Relaxed structures: Zr3Se2Te4

In Zr3Se2Te4, one Se atom in 8 was replaced by Cl, As or Bi. All runs used one cell of 36 atoms, in which the atoms and the lattice relaxed.

Cl substituting for Se in Zr3Se2Te4 (P-3m1), 1 in 8, relaxed in r2SCAN+D3(BJ):
{"group": "P3m1", "cell": {"a": 7.797, "c": 19.752}, "sites": [["Cl", "1a", 0, 0, 0.073], ["Se", "1c", "2/3", "1/3", 0.9203], ["Se", "3d", 0.1649, 0.3297, 0.9242], ["Se", "3d", 0.5007, 0.0014, 0.0774], ["Te", "1a", 0, 0, 0.4197], ["Te", "1a", 0, 0, 0.764], ["Te", "1c", "2/3", "1/3", 0.2366], ["Te", "1c", "2/3", "1/3", 0.5809], ["Te", "3d", 0.0002, 0.5001, 0.764], ["Te", "3d", 0.0004, 0.5002, 0.4195], ["Te", "3d", 0.1665, 0.333, 0.2364], ["Te", "3d", 0.1667, 0.3333, 0.5809], ["Zr", "1b", "1/3", "2/3", 0.3278], ["Zr", "1b", "1/3", "2/3", 0.6723], ["Zr", "1b", "1/3", "2/3", 0.9992], ["Zr", "3d", 0.3332, 0.1666, 0.6724], ["Zr", "3d", 0.3335, 0.1667, 0.3282], ["Zr", "3d", 0.3445, 0.1723, 0.9991]]}

Cl substituting for Se in Zr3Se2Te4 (P-3m1), 1 in 8, relaxed in rVV10:
{"group": "P3m1", "cell": {"a": 7.849, "c": 19.845}, "sites": [["Cl", "1a", 0, 0, 0.0741], ["Se", "1c", "2/3", "1/3", 0.9192], ["Se", "3d", 0.1649, 0.3299, 0.9227], ["Se", "3d", 0.5006, 0.0013, 0.0791], ["Te", "1a", 0, 0, 0.4206], ["Te", "1a", 0, 0, 0.7662], ["Te", "1c", "2/3", "1/3", 0.2344], ["Te", "1c", "2/3", "1/3", 0.5799], ["Te", "3d", 0.0003, 0.5001, 0.7662], ["Te", "3d", 0.0005, 0.5002, 0.4204], ["Te", "3d", 0.1664, 0.3327, 0.2341], ["Te", "3d", 0.1667, 0.3333, 0.5799], ["Zr", "1b", "1/3", "2/3", 0.3269], ["Zr", "1b", "1/3", "2/3", 0.6729], ["Zr", "1b", "1/3", "2/3", 0.9994], ["Zr", "3d", 0.3332, 0.1666, 0.673], ["Zr", "3d", 0.3335, 0.1667, 0.3275], ["Zr", "3d", 0.3443, 0.1722, 0.9993]]}

Cl substituting for Se in Zr3Se2Te4 (P-3m1), 1 in 8, relaxed in HSE06+D3(BJ):
{"group": "P3m1", "cell": {"a": 7.591, "c": 18.96}, "sites": [["Cl", "1a", 0, 0, 0.0768], ["Se", "1c", "2/3", "1/3", 0.9158], ["Se", "3d", 0.165, 0.3299, 0.919], ["Se", "3d", 0.5006, 0.0012, 0.082], ["Te", "1a", 0, 0, 0.4256], ["Te", "1a", 0, 0, 0.7679], ["Te", "1c", "2/3", "1/3", 0.2329], ["Te", "1c", "2/3", "1/3", 0.5753], ["Te", "3d", 0.0003, 0.5002, 0.7679], ["Te", "3d", 0.0005, 0.5003, 0.4254], ["Te", "3d", 0.1664, 0.3328, 0.2326], ["Te", "3d", 0.1667, 0.3333, 0.5753], ["Zr", "1b", "1/3", "2/3", 0.3287], ["Zr", "1b", "1/3", "2/3", 0.6715], ["Zr", "1b", "1/3", "2/3", 0.9994], ["Zr", "3d", 0.3332, 0.1666, 0.6716], ["Zr", "3d", 0.3335, 0.1668, 0.3293], ["Zr", "3d", 0.3428, 0.1714, 0.999]]}

As substituting for Se in Zr3Se2Te4 (P-3m1), 1 in 8, relaxed in r2SCAN+D3(BJ):
{"group": "P3m1", "cell": {"a": 7.816, "c": 19.408}, "sites": [["As", "1a", 0, 0, 0.0786], ["Se", "1c", "2/3", "1/3", 0.9238], ["Se", "3d", 0.0016, 0.5008, 0.0785], ["Se", "3d", 0.1678, 0.3356, 0.9223], ["Te", "1a", 0, 0, 0.4185], ["Te", "1a", 0, 0, 0.7666], ["Te", "1c", "2/3", "1/3", 0.2328], ["Te", "1c", "2/3", "1/3", 0.5807], ["Te", "3d", 0.0009, 0.5005, 0.4181], ["Te", "3d", 0.1657, 0.3313, 0.232], ["Te", "3d", 0.1668, 0.3337, 0.5809], ["Te", "3d", 0.5003, 0.0005, 0.7669], ["Zr", "1b", "1/3", "2/3", 0.0014], ["Zr", "1b", "1/3", "2/3", 0.3242], ["Zr", "1b", "1/3", "2/3", 0.6745], ["Zr", "3d", 0.3264, 0.1632, 0.0016], ["Zr", "3d", 0.3332, 0.1666, 0.3251], ["Zr", "3d", 0.3334, 0.1667, 0.6741]]}

As substituting for Se in Zr3Se2Te4 (P-3m1), 1 in 8, relaxed in rVV10:
{"group": "P3m1", "cell": {"a": 7.872, "c": 19.581}, "sites": [["As", "1a", 0, 0, 0.0797], ["Se", "1c", "2/3", "1/3", 0.9223], ["Se", "3d", 0.0013, 0.5007, 0.0794], ["Se", "3d", 0.1678, 0.3356, 0.9209], ["Te", "1a", 0, 0, 0.4197], ["Te", "1a", 0, 0, 0.768], ["Te", "1c", "2/3", "1/3", 0.2316], ["Te", "1c", "2/3", "1/3", 0.5798], ["Te", "3d", 0.0009, 0.5004, 0.4193], ["Te", "3d", 0.1657, 0.3315, 0.2309], ["Te", "3d", 0.1668, 0.3337, 0.58], ["Te", "3d", 0.5003, 0.0005, 0.7682], ["Zr", "1b", "1/3", "2/3", 0.0013], ["Zr", "1b", "1/3", "2/3", 0.3244], ["Zr", "1b", "1/3", "2/3", 0.6746], ["Zr", "3d", 0.3265, 0.1633, 0.0013], ["Zr", "3d", 0.3333, 0.1666, 0.3253], ["Zr", "3d", 0.3334, 0.1667, 0.6742]]}

As substituting for Se in Zr3Se2Te4 (P-3m1), 1 in 8, relaxed in HSE06+D3(BJ):
{"group": "P3m1", "cell": {"a": 7.614, "c": 18.682}, "sites": [["As", "1a", 0, 0, 0.084], ["Se", "1c", "2/3", "1/3", 0.9194], ["Se", "3d", 0.0015, 0.5007, 0.083], ["Se", "3d", 0.1677, 0.3355, 0.9179], ["Te", "1a", 0, 0, 0.4241], ["Te", "1a", 0, 0, 0.7699], ["Te", "1c", "2/3", "1/3", 0.2295], ["Te", "1c", "2/3", "1/3", 0.575], ["Te", "3d", 0.0011, 0.5005, 0.4236], ["Te", "3d", 0.1653, 0.3306, 0.2285], ["Te", "3d", 0.1669, 0.3337, 0.5753], ["Te", "3d", 0.5003, 0.0007, 0.7703], ["Zr", "1b", "1/3", "2/3", 0.0011], ["Zr", "1b", "1/3", "2/3", 0.3252], ["Zr", "1b", "1/3", "2/3", 0.6733], ["Zr", "3d", 0.3268, 0.1634, 0.0018], ["Zr", "3d", 0.3331, 0.1666, 0.3263], ["Zr", "3d", 0.3334, 0.1667, 0.6729]]}

Bi substituting for Se in Zr3Se2Te4 (P-3m1), 1 in 8, relaxed in r2SCAN+D3(BJ):
{"group": "P3m1", "cell": {"a": 7.825, "c": 19.646}, "sites": [["Bi", "1a", 0, 0, 0.0955], ["Se", "1c", "2/3", "1/3", 0.9193], ["Se", "3d", 0.0012, 0.5006, 0.0756], ["Se", "3d", 0.1666, 0.3331, 0.9217], ["Te", "1a", 0, 0, 0.4198], ["Te", "1a", 0, 0, 0.7639], ["Te", "1c", "2/3", "1/3", 0.2363], ["Te", "1c", "2/3", "1/3", 0.5806], ["Te", "3d", 0.0002, 0.5001, 0.7641], ["Te", "3d", 0.001, 0.5005, 0.4198], ["Te", "3d", 0.1658, 0.3317, 0.2362], ["Te", "3d", 0.1667, 0.3334, 0.5807], ["Zr", "1b", "1/3", "2/3", 0.3275], ["Zr", "1b", "1/3", "2/3", 0.6724], ["Zr", "1b", "1/3", "2/3", 0.9998], ["Zr", "3d", 0.3333, 0.1666, 0.6725], ["Zr", "3d", 0.3337, 0.1669, 0.3282], ["Zr", "3d", 0.3385, 0.1693, 0.9963]]}

Bi substituting for Se in Zr3Se2Te4 (P-3m1), 1 in 8, relaxed in rVV10:
{"group": "P3m1", "cell": {"a": 7.882, "c": 19.807}, "sites": [["Bi", "1a", 0, 0, 0.0961], ["Se", "1c", "2/3", "1/3", 0.9171], ["Se", "3d", 0.0007, 0.5004, 0.0763], ["Se", "3d", 0.1667, 0.3334, 0.92], ["Te", "1a", 0, 0, 0.421], ["Te", "1a", 0, 0, 0.7655], ["Te", "1c", "2/3", "1/3", 0.2351], ["Te", "1c", "2/3", "1/3", 0.5798], ["Te", "3d", 0.0003, 0.5002, 0.7656], ["Te", "3d", 0.0005, 0.5003, 0.4213], ["Te", "3d", 0.1663, 0.3326, 0.2354], ["Te", "3d", 0.1667, 0.3334, 0.5798], ["Zr", "1b", "1/3", "2/3", 0.3284], ["Zr", "1b", "1/3", "2/3", 0.6727], ["Zr", "1b", "1/3", "2/3", 0.9997], ["Zr", "3d", 0.3332, 0.1666, 0.6728], ["Zr", "3d", 0.3338, 0.1669, 0.3284], ["Zr", "3d", 0.3393, 0.1697, 0.9953]]}

Bi substituting for Se in Zr3Se2Te4 (P-3m1), 1 in 8, relaxed in HSE06+D3(BJ):
{"group": "P3m1", "cell": {"a": 7.613, "c": 18.914}, "sites": [["Bi", "1a", 0, 0, 0.0983], ["Se", "1c", "2/3", "1/3", 0.9143], ["Se", "3d", 0.0003, 0.5002, 0.0801], ["Se", "3d", 0.1673, 0.3345, 0.9168], ["Te", "1a", 0, 0, 0.4252], ["Te", "1a", 0, 0, 0.7678], ["Te", "1c", "2/3", "1/3", 0.2325], ["Te", "1c", "2/3", "1/3", 0.5752], ["Te", "3d", 0.0004, 0.5002, 0.7679], ["Te", "3d", 0.0005, 0.5002, 0.4255], ["Te", "3d", 0.1663, 0.3327, 0.2327], ["Te", "3d", 0.1667, 0.3334, 0.5753], ["Zr", "1b", "1/3", "2/3", 0.3293], ["Zr", "1b", "1/3", "2/3", 0.6716], ["Zr", "1b", "1/3", "2/3", 0.9998], ["Zr", "3d", 0.3332, 0.1666, 0.6718], ["Zr", "3d", 0.3337, 0.1669, 0.3292], ["Zr", "3d", 0.3385, 0.1693, 0.996]]}
